Relaxed structures: MoSe2

In MoSe2, one Se atom in 24 (site 2 of 2) was replaced by S or As. All runs used one cell of 36 atoms, in which the atoms and the lattice relaxed.

S substituting for Se (site 2 of 2) in MoSe2 (R3m), 1 in 24, relaxed in r2SCAN+D3(BJ) (VASP):
36
Lattice="-4.9489 -4.7617 6.4761 -4.9489 4.7617 -6.4761 4.9489 -6.6668 -6.4764" pbc="T T T"
Se -1.641 -4.745 -8.138
Se 1.641 -4.745 -8.138
Se -3.285 -1.907 -8.135
S 0 -1.904 -7.97
Mo -3.297 -5.71 -6.485
Mo 0 -5.713 -6.48
Mo 3.297 -5.71 -6.485
Mo -1.626 -2.843 -6.471
Mo 1.626 -2.843 -6.471
Mo -3.299 -0.002 -6.478
Se -3.302 -7.615 -4.826
Se 0 -7.619 -4.824
Se 3.302 -7.615 -4.826
Se -4.949 -4.767 -4.825
Se -1.649 -4.761 -4.825
Se 1.649 -4.761 -4.825
Se -3.3 -1.907 -4.824
Se 0 -1.906 -4.778
Se -4.949 0.955 -4.824
Se -1.65 0.95 -4.822
Se 0 -9.522 -1.667
Se -1.664 -6.668 -1.659
Se -6.589 -3.825 -1.657
Se -3.309 -3.825 -1.657
Se 0 -3.814 -1.662
Se -8.244 -0.952 -1.664
Se -4.949 -0.953 -1.662
Se -1.654 -0.952 -1.664
Mo 0 -7.622 -0.006
Mo -4.949 -4.789 0.008
Mo -1.65 -4.763 -0.002
Mo -6.596 -1.907 -0.004
Mo -3.301 -1.907 -0.004
Mo 0 -1.904 -0.008
Se -1.649 -6.669 1.652
Se -3.299 -3.811 1.655

S substituting for Se (site 2 of 2) in MoSe2 (R3m), 1 in 24, relaxed in rev-vdW-DF2 (VASP):
36
Lattice="-4.9508 -4.7635 6.4789 -4.9508 4.7635 -6.4789 4.9508 -6.6694 -6.4792" pbc="T T T"
Se -1.641 -4.746 -8.16
Se 1.641 -4.746 -8.16
Se -3.286 -1.907 -8.157
S 0 -1.904 -7.987
Mo -3.298 -5.712 -6.489
Mo 0 -5.715 -6.483
Mo 3.298 -5.712 -6.489
Mo -1.627 -2.844 -6.474
Mo 1.627 -2.844 -6.474
Mo -3.3 -0.002 -6.48
Se -3.304 -7.618 -4.81
Se 0 -7.622 -4.807
Se 3.304 -7.618 -4.81
Se -4.951 -4.769 -4.809
Se -1.65 -4.762 -4.809
Se 1.65 -4.762 -4.809
Se -3.301 -1.909 -4.807
Se 0 -1.907 -4.762
Se -4.951 0.956 -4.807
Se -1.651 0.951 -4.805
Se 0 -9.526 -1.688
Se -1.665 -6.671 -1.678
Se -6.591 -3.826 -1.676
Se -3.31 -3.826 -1.676
Se 0 -3.816 -1.682
Se -8.246 -0.953 -1.684
Se -4.951 -0.953 -1.682
Se -1.655 -0.953 -1.684
Mo 0 -7.625 -0.006
Mo -4.951 -4.791 0.008
Mo -1.651 -4.765 -0.002
Mo -6.599 -1.908 -0.004
Mo -3.302 -1.908 -0.004
Mo 0 -1.905 -0.009
Se -1.65 -6.672 1.672
Se -3.3 -3.813 1.674

As substituting for Se (site 2 of 2) in MoSe2 (R3m), 1 in 24, relaxed in r2SCAN+D3(BJ) (VASP):
36
Lattice="-4.9747 -4.7838 6.3618 -4.9747 4.7838 -6.3618 4.9747 -6.706 -6.3682" pbc="T T T"
Se -1.655 -4.788 -8.009
Se 1.655 -4.788 -8.009
Se -3.311 -1.917 -8.01
As 0 -1.919 -8.031
Mo 0 -5.759 -6.367
Mo -3.317 -5.75 -6.357
Mo 3.317 -5.75 -6.357
Mo -4.975 -2.872 -6.36
Mo -1.653 -2.874 -6.364
Mo 1.653 -2.874 -6.364
Mo -3.323 0.002 -6.368
Mo -4.975 2.871 -6.355
Se -3.32 -7.663 -4.714
Se 0 -7.669 -4.721
Se 3.32 -7.663 -4.714
Se -4.975 -4.791 -4.713
Se -1.652 -4.796 -4.719
Se 1.652 -4.796 -4.719
Se -3.317 -1.91 -4.721
Se 0 -1.917 -4.721
Se -4.975 0.954 -4.716
Se -1.666 0.95 -4.719
Se 0 -3.82 -1.651
Se 0 -9.572 -1.643
Se -1.664 -6.701 -1.649
Se -6.63 -3.836 -1.65
Se -3.319 -3.836 -1.65
Se -8.291 -0.955 -1.642
Se -4.975 -0.967 -1.643
Se -1.659 -0.955 -1.642
Mo -4.975 -4.792 -0.003
Mo -1.651 -4.782 -0.006
Mo -6.636 -1.918 0.005
Mo -3.314 -1.918 0.005
Se -1.657 -6.694 1.641
Se -3.309 -3.834 1.643

As substituting for Se (site 2 of 2) in MoSe2 (R3m), 1 in 24, relaxed in rev-vdW-DF2 (VASP):
36
Lattice="-4.979 -4.7904 6.349 -4.979 4.7904 -6.349 4.979 -6.7072 -6.3494" pbc="T T T"
Se -1.657 -4.788 -8.01
Se 1.657 -4.788 -8.01
Se -3.314 -1.916 -8.013
As 0 -1.918 -8.045
Mo -3.326 0.005 -6.352
Mo -3.321 -5.751 -6.338
Mo 0 -5.759 -6.348
Mo 3.321 -5.751 -6.338
Mo -4.979 -2.871 -6.343
Mo -1.656 -2.873 -6.348
Mo 1.656 -2.873 -6.348
Mo -4.979 2.877 -6.34
Se -3.323 -7.664 -4.675
Se 0 -7.67 -4.682
Se 3.323 -7.664 -4.675
Se -4.979 -4.792 -4.676
Se -1.655 -4.795 -4.682
Se 1.655 -4.795 -4.682
Se -3.32 -1.909 -4.686
Se 0 -1.915 -4.69
Se -4.979 0.958 -4.681
Se -1.666 0.955 -4.685
Se 0 -9.58 -1.657
Se -1.665 -6.706 -1.664
Se -6.635 -3.838 -1.666
Se -3.323 -3.838 -1.666
Se 0 -3.823 -1.667
Se -8.298 -0.956 -1.66
Se -4.979 -0.968 -1.661
Se -1.66 -0.956 -1.66
Mo -4.979 -4.794 -0.001
Mo -1.653 -4.785 -0.003
Mo -6.641 -1.919 0.007
Mo -3.317 -1.919 0.007
Se -1.659 -6.7 1.663
Se -3.313 -3.836 1.664
